Relaxed structures: MoGe2

In MoGe2, one Ge atom in 18 was replaced by Be or W. All runs used one cell of 27 atoms, in which the atoms and the lattice relaxed.

Be substituting for Ge in MoGe2 (I4/mmm), 1 in 18, relaxed in r2SCAN (VASP):
{"group": "I4mm", "cell": {"a": 9.895, "c": 8.196}, "sites": [["Be", "2a", 0, 0, 0.9918], ["Ge", "2a", 0, 0, 0.69], ["Ge", "8c", 0.1598, 0.1598, 0.1659], ["Ge", "8c", 0.1663, 0.1663, 0.4967], ["Ge", "8d", 0, 0.3316, 0.9954], ["Ge", "8d", 0, 0.3335, 0.6709], ["Mo", "2a", 0, 0, 0.3365], ["Mo", "8c", 0.1685, 0.1685, 0.8328], ["Mo", "8d", 0, 0.3339, 0.3337]]}

Be substituting for Ge in MoGe2 (I4/mmm), 1 in 18, relaxed in PBEsol (GPAW):
{"group": "I4mm", "cell": {"a": 9.833, "c": 8.182}, "sites": [["Be", "2a", 0, 0, 0.9919], ["Ge", "2a", 0, 0, 0.6894], ["Ge", "8c", 0.1599, 0.1599, 0.1658], ["Ge", "8c", 0.1663, 0.1663, 0.4972], ["Ge", "8d", 0, 0.3317, 0.9955], ["Ge", "8d", 0, 0.3335, 0.6706], ["Mo", "2a", 0, 0, 0.3363], ["Mo", "8c", 0.1685, 0.1685, 0.8328], ["Mo", "8d", 0, 0.3338, 0.3338]]}

W substituting for Ge in MoGe2 (I4/mmm), 1 in 18, relaxed in r2SCAN (VASP):
{"group": "I4mm", "cell": {"a": 9.976, "c": 8.273}, "sites": [["Ge", "2a", 0, 0, 0.6703], ["Ge", "8c", 0.1651, 0.1651, 0.1702], ["Ge", "8c", 0.1671, 0.1671, 0.4942], ["Ge", "8d", 0, 0.3334, 0.6717], ["Ge", "8d", 0, 0.3347, 0.9985], ["Mo", "2a", 0, 0, 0.323], ["Mo", "8c", 0.1652, 0.1652, 0.834], ["Mo", "8d", 0, 0.3337, 0.3352], ["W", "2a", 0, 0, 0.9917]]}

W substituting for Ge in MoGe2 (I4/mmm), 1 in 18, relaxed in PBEsol (GPAW):
{"group": "I4mm", "cell": {"a": 9.907, "c": 8.267}, "sites": [["Ge", "2a", 0, 0, 0.6702], ["Ge", "8c", 0.1653, 0.1653, 0.1699], ["Ge", "8c", 0.1669, 0.1669, 0.4944], ["Ge", "8d", 0, 0.3332, 0.6715], ["Ge", "8d", 0, 0.3347, 0.9988], ["Mo", "2a", 0, 0, 0.3229], ["Mo", "8c", 0.1653, 0.1653, 0.834], ["Mo", "8d", 0, 0.3337, 0.3352], ["W", "2a", 0, 0, 0.9919]]}
